Relaxed structures: BaAl2O4

A uniaxial stress strained BaAl2O4 along [1-100]. Positive strain is tensile. The atoms and the rest of the lattice relaxed, so that the only stress is the imposed one.

BaAl2O4 (P6322), relaxed in B3LYP+SOC:
{"group": "P6_322", "cell": {"a": 5.256, "c": 8.933}, "sites": [["Al", "4f", "1/3", "2/3", 0.0545], ["Ba", "2b", 0, 0, 0.25], ["O", "2c", "1/3", "2/3", 0.25], ["O", "6g", 0, 0.3595, 0.5]]}

BaAl2O4 (P6322), -1.5% uniaxial strain along [1-100], relaxed in HSE06:
{"group": "C222_1", "cell": {"a": 5.238, "b": 8.885, "c": 8.903}, "sites": [["Al", "8c", 0.0013, 0.3328, 0.5544], ["Ba", "4b", 0, 0.0023, 0.25], ["O", "4a", 0.1502, 0.5, 0.5], ["O", "4b", 0, 0.3315, 0.75], ["O", "8c", 0.181, 0.176, 0.5004]]}

BaAl2O4 (P6322), -1.5% uniaxial strain along [1-100], relaxed in PBEsol:
{"group": "C222_1", "cell": {"a": 5.216, "b": 8.844, "c": 8.894}, "sites": [["Al", "8c", 0.0016, 0.3328, 0.5537], ["Ba", "4b", 0, 0.0022, 0.25], ["O", "4a", 0.1575, 0.5, 0.5], ["O", "4b", 0, 0.3317, 0.75], ["O", "8c", 0.178, 0.1725, 0.5006]]}

BaAl2O4 (P6322), -1.5% uniaxial strain along [1-100], relaxed in r2SCAN:
{"group": "C222_1", "cell": {"a": 5.235, "b": 8.878, "c": 8.912}, "sites": [["Al", "8c", 0.002, 0.3329, 0.5543], ["Ba", "4b", 0, 0.0025, 0.25], ["O", "4a", 0.1522, 0.5, 0.5], ["O", "4b", 0, 0.332, 0.75], ["O", "8c", 0.1816, 0.1756, 0.501]]}

BaAl2O4 (P6322), -1.5% uniaxial strain along [1-100], relaxed in r2SCAN+rVV10:
{"group": "C222_1", "cell": {"a": 5.215, "b": 8.842, "c": 8.891}, "sites": [["Al", "8c", 0.0024, 0.333, 0.5541], ["Ba", "4b", 0, 0.0026, 0.25], ["O", "4a", 0.1551, 0.5, 0.5], ["O", "4b", 0, 0.3324, 0.75], ["O", "8c", 0.1812, 0.1744, 0.5014]]}

BaAl2O4 (P6322), -1.5% uniaxial strain along [1-100], relaxed in B3LYP+SOC:
{"group": "C222_1", "cell": {"a": 5.286, "b": 8.968, "c": 8.952}, "sites": [["Al", "8c", 0.0008, 0.3327, 0.5547], ["Ba", "4b", 0, 0.0023, 0.25], ["O", "4a", 0.1445, 0.5, 0.5], ["O", "4b", 0, 0.3311, 0.75], ["O", "8c", 0.1824, 0.1784, 0.4999]]}

BaAl2O4 (P6322), -0.75% uniaxial strain along [1-100], relaxed in HSE06:
{"group": "C222_1", "cell": {"a": 5.223, "b": 8.953, "c": 8.894}, "sites": [["Al", "8c", 0.0006, 0.3331, 0.5542], ["Ba", "4b", 0, 0.0011, 0.25], ["O", "4a", 0.1477, 0.5, 0.5], ["O", "4b", 0, 0.3324, 0.75], ["O", "8c", 0.1791, 0.1767, 0.5002]]}

BaAl2O4 (P6322), -0.75% uniaxial strain along [1-100], relaxed in PBEsol:
{"group": "C222_1", "cell": {"a": 5.2, "b": 8.911, "c": 8.885}, "sites": [["Al", "8c", 0.0008, 0.3331, 0.5535], ["Ba", "4b", 0, 0.001, 0.25], ["O", "4a", 0.155, 0.5, 0.5], ["O", "4b", 0, 0.3325, 0.75], ["O", "8c", 0.1759, 0.1732, 0.5003]]}

BaAl2O4 (P6322), -0.75% uniaxial strain along [1-100], relaxed in r2SCAN:
{"group": "C222_1", "cell": {"a": 5.219, "b": 8.945, "c": 8.903}, "sites": [["Al", "8c", 0.001, 0.3331, 0.5542], ["Ba", "4b", 0, 0.0012, 0.25], ["O", "4a", 0.1492, 0.5, 0.5], ["O", "4b", 0, 0.3326, 0.75], ["O", "8c", 0.1791, 0.1762, 0.5004]]}

BaAl2O4 (P6322), -0.75% uniaxial strain along [1-100], relaxed in r2SCAN+rVV10:
{"group": "C222_1", "cell": {"a": 5.199, "b": 8.909, "c": 8.882}, "sites": [["Al", "8c", 0.0012, 0.3331, 0.554], ["Ba", "4b", 0, 0.0013, 0.25], ["O", "4a", 0.1519, 0.5, 0.5], ["O", "4b", 0, 0.3329, 0.75], ["O", "8c", 0.1784, 0.1751, 0.5007]]}

BaAl2O4 (P6322), -0.75% uniaxial strain along [1-100], relaxed in B3LYP+SOC:
{"group": "C222_1", "cell": {"a": 5.271, "b": 9.036, "c": 8.942}, "sites": [["Al", "8c", 0.0003, 0.333, 0.5546], ["Ba", "4b", 0, 0.0011, 0.25], ["O", "4a", 0.1424, 0.5, 0.5], ["O", "4b", 0, 0.3322, 0.75], ["O", "8c", 0.1809, 0.1791, 0.4999]]}

BaAl2O4 (P6322), +0.75% uniaxial strain along [1-100], relaxed in HSE06:
{"group": "C222_1", "cell": {"a": 5.192, "b": 9.088, "c": 8.877}, "sites": [["Al", "8c", 0.0005, 0.3336, 0.446], ["Ba", "4b", 0, 0.001, 0.25], ["O", "4a", 0.1432, 0.5, 0], ["O", "4b", 0, 0.3344, 0.25], ["O", "8c", 0.1757, 0.1779, 0.9999]]}

BaAl2O4 (P6322), +0.75% uniaxial strain along [1-100], relaxed in PBEsol:
{"group": "C222_1", "cell": {"a": 5.167, "b": 9.046, "c": 8.867}, "sites": [["Al", "8c", 0.0006, 0.3336, 0.4467], ["Ba", "4b", 0, 0.001, 0.25], ["O", "4a", 0.1501, 0.5, 0], ["O", "4b", 0, 0.3344, 0.25], ["O", "8c", 0.1719, 0.1744, 0.9999]]}

BaAl2O4 (P6322), +0.75% uniaxial strain along [1-100], relaxed in r2SCAN:
{"group": "C222_1", "cell": {"a": 5.187, "b": 9.08, "c": 8.886}, "sites": [["Al", "8c", 0.001, 0.3335, 0.446], ["Ba", "4b", 0, 0.0011, 0.25], ["O", "4a", 0.1435, 0.5, 0], ["O", "4b", 0, 0.334, 0.25], ["O", "8c", 0.1745, 0.1774, 0.9996]]}

BaAl2O4 (P6322), +0.75% uniaxial strain along [1-100], relaxed in r2SCAN+rVV10:
{"group": "C222_1", "cell": {"a": 5.166, "b": 9.044, "c": 8.864}, "sites": [["Al", "8c", 0.0012, 0.3335, 0.4463], ["Ba", "4b", 0, 0.0012, 0.25], ["O", "4a", 0.1454, 0.5, 0], ["O", "4b", 0, 0.3338, 0.25], ["O", "8c", 0.173, 0.1763, 0.9994]]}

BaAl2O4 (P6322), +0.75% uniaxial strain along [1-100], relaxed in B3LYP+SOC:
{"group": "C222_1", "cell": {"a": 5.241, "b": 9.172, "c": 8.925}, "sites": [["Al", "8c", 0.0002, 0.3337, 0.4456], ["Ba", "4b", 0, 0.0011, 0.25], ["O", "4a", 0.1389, 0.5, 0], ["O", "4b", 0, 0.3347, 0.25], ["O", "8c", 0.1787, 0.1804, 0.0003]]}

BaAl2O4 (P6322), +1.5% uniaxial strain along [1-100], relaxed in HSE06:
{"group": "C222_1", "cell": {"a": 5.177, "b": 9.156, "c": 8.869}, "sites": [["Al", "8c", 0.0009, 0.3339, 0.4461], ["Ba", "4b", 0, 0.002, 0.25], ["O", "4a", 0.1412, 0.5, 0], ["O", "4b", 0, 0.3356, 0.25], ["O", "8c", 0.1743, 0.1786, 0.0001]]}

BaAl2O4 (P6322), +1.5% uniaxial strain along [1-100], relaxed in PBEsol:
{"group": "C222_1", "cell": {"a": 5.15, "b": 9.113, "c": 8.859}, "sites": [["Al", "8c", 0.0011, 0.3339, 0.4468], ["Ba", "4b", 0, 0.0018, 0.25], ["O", "4a", 0.1479, 0.5, 0], ["O", "4b", 0, 0.3355, 0.25], ["O", "8c", 0.1702, 0.175, 0.9998]]}

BaAl2O4 (P6322), +1.5% uniaxial strain along [1-100], relaxed in r2SCAN:
{"group": "C222_1", "cell": {"a": 5.171, "b": 9.148, "c": 8.877}, "sites": [["Al", "8c", 0.0018, 0.3338, 0.4461], ["Ba", "4b", 0, 0.0022, 0.25], ["O", "4a", 0.1408, 0.5, 0], ["O", "4b", 0, 0.3349, 0.25], ["O", "8c", 0.1725, 0.1781, 0.9993]]}

BaAl2O4 (P6322), +1.5% uniaxial strain along [1-100], relaxed in r2SCAN+rVV10:
{"group": "C222_1", "cell": {"a": 5.149, "b": 9.111, "c": 8.855}, "sites": [["Al", "8c", 0.0023, 0.3337, 0.4464], ["Ba", "4b", 0, 0.0023, 0.25], ["O", "4a", 0.1423, 0.5, 0], ["O", "4b", 0, 0.3345, 0.25], ["O", "8c", 0.1704, 0.1769, 0.9989]]}

BaAl2O4 (P6322), +1.5% uniaxial strain along [1-100], relaxed in B3LYP+SOC:
{"group": "C222_1", "cell": {"a": 5.226, "b": 9.241, "c": 8.916}, "sites": [["Al", "8c", 0.0003, 0.334, 0.4457], ["Ba", "4b", 0, 0.0021, 0.25], ["O", "4a", 0.1374, 0.5, 0], ["O", "4b", 0, 0.336, 0.25], ["O", "8c", 0.1778, 0.181, 0.0006]]}

BaAl2O4 (P6322), +1.5% uniaxial strain along [1-100], other dimensions held, relaxed in HSE06:
{"group": "C222_1", "cell": {"a": 5.208, "b": 9.156, "c": 8.885}, "sites": [["Al", "8c", 0.0005, 0.3338, 0.446], ["Ba", "4b", 0, 0.0014, 0.25], ["O", "4a", 0.1408, 0.5, 0], ["O", "4b", 0, 0.3351, 0.25], ["O", "8c", 0.1764, 0.1791, 0.0002]]}

BaAl2O4 (P6322), +1.5% uniaxial strain along [1-100], other dimensions held, relaxed in PBEsol:
{"group": "C222_1", "cell": {"a": 5.184, "b": 9.113, "c": 8.876}, "sites": [["Al", "8c", 0.0006, 0.3337, 0.4467], ["Ba", "4b", 0, 0.0013, 0.25], ["O", "4a", 0.1477, 0.5, 0], ["O", "4b", 0, 0.335, 0.25], ["O", "8c", 0.1725, 0.1756, 0]]}

BaAl2O4 (P6322), +1.5% uniaxial strain along [1-100], other dimensions held, relaxed in r2SCAN:
{"group": "C222_1", "cell": {"a": 5.204, "b": 9.148, "c": 8.894}, "sites": [["Al", "8c", 0.0012, 0.3337, 0.446], ["Ba", "4b", 0, 0.0015, 0.25], ["O", "4a", 0.1407, 0.5, 0], ["O", "4b", 0, 0.3346, 0.25], ["O", "8c", 0.1749, 0.1786, 0.9996]]}

BaAl2O4 (P6322), +1.5% uniaxial strain along [1-100], other dimensions held, relaxed in r2SCAN+rVV10:
{"group": "C222_1", "cell": {"a": 5.183, "b": 9.111, "c": 8.873}, "sites": [["Al", "8c", 0.0014, 0.3336, 0.4463], ["Ba", "4b", 0, 0.0015, 0.25], ["O", "4a", 0.1426, 0.5, 0], ["O", "4b", 0, 0.3343, 0.25], ["O", "8c", 0.1732, 0.1774, 0.9994]]}

BaAl2O4 (P6322), +1.5% uniaxial strain along [1-100], other dimensions held, relaxed in B3LYP+SOC:
{"group": "C222_1", "cell": {"a": 5.256, "b": 9.241, "c": 8.933}, "sites": [["Al", "8c", 0.0001, 0.3338, 0.4456], ["Ba", "4b", 0, 0.0015, 0.25], ["O", "4a", 0.1368, 0.5, 0], ["O", "4b", 0, 0.3354, 0.25], ["O", "8c", 0.1796, 0.1816, 0.0006]]}
